Relaxed structures: SnGe2SeTe2

In SnGe2SeTe2, one Te atom in 8 (3-fold site) was replaced by S, Cl or Sb. All runs used one cell of 24 atoms, in which the atoms and the lattice relaxed.

SnGe2SeTe2 (P3m1), relaxed in PBE (VASP):
{"group": "P3m1", "cell": {"a": 4.237, "c": 10.972}, "sites": [["Ge", "1a", 0, 0, 0.6552], ["Ge", "1c", "2/3", "1/3", 0.3245], ["Se", "1c", "2/3", "1/3", 0.838], ["Sn", "1b", "1/3", "2/3", 0.9715], ["Te", "1a", 0, 0, 0.1903], ["Te", "1b", "1/3", "2/3", 0.5204]]}

S substituting for Te (3-fold site) in SnGe2SeTe2 (P3m1), 1 in 8, relaxed in PBE (VASP):
{"group": "P3m1", "cell": {"a": 8.405, "c": 10.942}, "sites": [["Ge", "1a", 0, 0, 0.6564], ["Ge", "1b", "1/3", "2/3", 0.3211], ["Ge", "3d", 0.3047, 0.1523, 0.3203], ["Ge", "3d", 0.5044, 0.0089, 0.654], ["S", "1a", 0, 0, 0.2096], ["Se", "1b", "1/3", "2/3", 0.8485], ["Se", "3d", 0.334, 0.167, 0.8347], ["Sn", "1c", "2/3", "1/3", 0.9702], ["Sn", "3d", 0.1661, 0.3322, 0.9771], ["Te", "1c", "2/3", "1/3", 0.5124], ["Te", "3d", 0.1666, 0.3332, 0.5189], ["Te", "3d", 0.5006, 0.0012, 0.1889]]}

Cl substituting for Te (3-fold site) in SnGe2SeTe2 (P3m1), 1 in 8, relaxed in PBE (VASP):
{"group": "P3m1", "cell": {"a": 8.435, "c": 10.996}, "sites": [["Cl", "1a", 0, 0, 0.2115], ["Ge", "1a", 0, 0, 0.6553], ["Ge", "1b", "1/3", "2/3", 0.3247], ["Ge", "3d", 0.0082, 0.5041, 0.6561], ["Ge", "3d", 0.3482, 0.1741, 0.3313], ["Se", "1b", "1/3", "2/3", 0.8359], ["Se", "3d", 0.3331, 0.1666, 0.832], ["Sn", "1c", "2/3", "1/3", 0.9669], ["Sn", "3d", 0.1642, 0.3284, 0.9704], ["Te", "1c", "2/3", "1/3", 0.5112], ["Te", "3d", 0.1671, 0.3341, 0.5187], ["Te", "3d", 0.5006, 0.0012, 0.1897]]}

Sb substituting for Te (3-fold site) in SnGe2SeTe2 (P3m1), 1 in 8, relaxed in PBE (VASP):
{"group": "P3m1", "cell": {"a": 8.392, "c": 11.067}, "sites": [["Ge", "1a", 0, 0, 0.6548], ["Ge", "1b", "1/3", "2/3", 0.3242], ["Ge", "3d", 0.3226, 0.1613, 0.3189], ["Ge", "3d", 0.5006, 0.0013, 0.6565], ["Sb", "1a", 0, 0, 0.1823], ["Se", "1b", "1/3", "2/3", 0.8398], ["Se", "3d", 0.333, 0.1665, 0.8396], ["Sn", "1c", "2/3", "1/3", 0.9724], ["Sn", "3d", 0.1653, 0.3306, 0.975], ["Te", "1c", "2/3", "1/3", 0.5219], ["Te", "3d", 0.1669, 0.3337, 0.5211], ["Te", "3d", 0.5004, 0.0007, 0.1905]]}
